Relaxed structures: CsKMgPb

The crystal structure of CsKMgPb was changed from P21/m to Amm2 or Ama2. The composition was held, and the atoms and the lattice relaxed within each structure's symmetry.

CsKMgPb (P21/m), relaxed in PBEsol (VASP):
{"group": "P2_1/m", "cell": {"a": 7.065, "b": 6.605, "c": 7.595, "beta": 105.3}, "sites": [["Cs", "2e", 0.4518, 0.75, 0.8104], ["K", "2e", 0.1894, 0.25, 0.5154], ["Mg", "2a", 0, 0, 0], ["Pb", "2e", 0.2368, 0.75, 0.2758]]}

CsKMgPb (P21/m), relaxed in SCAN (VASP):
{"group": "P2_1/m", "cell": {"a": 7.14, "b": 6.621, "c": 7.698, "beta": 105.45}, "sites": [["Cs", "2e", 0.4481, 0.75, 0.8066], ["K", "2e", 0.1925, 0.25, 0.5118], ["Mg", "2a", 0, 0, 0], ["Pb", "2e", 0.228, 0.75, 0.2711]]}

CsKMgPb (P21/m), relaxed in WC (SIESTA):
{"group": "P2_1/m", "cell": {"a": 7.085, "b": 6.635, "c": 7.525, "beta": 105.04}, "sites": [["Cs", "2e", 0.4553, 0.75, 0.8135], ["K", "2e", 0.1852, 0.25, 0.5191], ["Mg", "2a", 0, 0, 0], ["Pb", "2e", 0.2439, 0.75, 0.2794]]}

CsKMgPb (Amm2), relaxed in PBEsol (VASP):
{"group": "Amm2", "cell": {"a": 6.675, "b": 11.557, "c": 8.982}, "sites": [["Cs", "4d", 0, 0.1704, 0.0023], ["K", "4e", 0.5, 0.1714, 0.2829], ["Mg", "4c", 0.2493, 0, 0.633], ["Pb", "2a", 0, 0, 0.3768], ["Pb", "2b", 0.5, 0, 0.8888]]}

CsKMgPb (Amm2), relaxed in r2SCAN-L (VASP):
{"group": "Amm2", "cell": {"a": 6.72, "b": 11.658, "c": 9.072}, "sites": [["Cs", "4d", 0, 0.1701, 0.0032], ["K", "4e", 0.5, 0.1712, 0.2844], ["Mg", "4c", 0.2499, 0, 0.6316], ["Pb", "2a", 0, 0, 0.3795], ["Pb", "2b", 0.5, 0, 0.8841]]}

CsKMgPb (Amm2), relaxed in WC (SIESTA):
{"group": "Amm2", "cell": {"a": 6.69, "b": 11.503, "c": 8.975}, "sites": [["Cs", "4d", 0, 0.1719, 0.0007], ["K", "4e", 0.5, 0.1732, 0.2835], ["Mg", "4c", 0.2498, 0, 0.6334], ["Pb", "2a", 0, 0, 0.3724], ["Pb", "2b", 0.5, 0, 0.8942]]}

CsKMgPb (Ama2), relaxed in PBEsol (VASP):
{"group": "Ama2", "cell": {"a": 6.707, "b": 8.946, "c": 11.516}, "sites": [["Cs", "4b", 0.25, 0.3605, 0.4993], ["K", "4b", 0.25, 0.3621, 0.1568], ["Mg", "4a", 0, 0, 0.3244], ["Pb", "4b", 0.25, 0.2436, 0.8348]]}

CsKMgPb (Ama2), relaxed in SCAN (VASP):
{"group": "Ama2", "cell": {"a": 6.742, "b": 9.036, "c": 11.635}, "sites": [["Cs", "4b", 0.25, 0.3637, 0.4979], ["K", "4b", 0.25, 0.3621, 0.158], ["Mg", "4a", 0, 0, 0.325], ["Pb", "4b", 0.25, 0.2498, 0.8344]]}

CsKMgPb (Ama2), relaxed in r2SCAN-L (VASP):
{"group": "Ama2", "cell": {"a": 6.751, "b": 9.055, "c": 11.631}, "sites": [["Cs", "4b", 0.25, 0.3619, 0.4989], ["K", "4b", 0.25, 0.3612, 0.1573], ["Mg", "4a", 0, 0, 0.3249], ["Pb", "4b", 0.25, 0.2476, 0.8342]]}

CsKMgPb (Ama2), relaxed in WC (SIESTA):
{"group": "Ama2", "cell": {"a": 6.724, "b": 8.94, "c": 11.458}, "sites": [["Cs", "4b", 0.25, 0.3587, 0.5006], ["K", "4b", 0.25, 0.3611, 0.1547], ["Mg", "4a", 0, 0, 0.3249], ["Pb", "4b", 0.25, 0.2388, 0.8351]]}
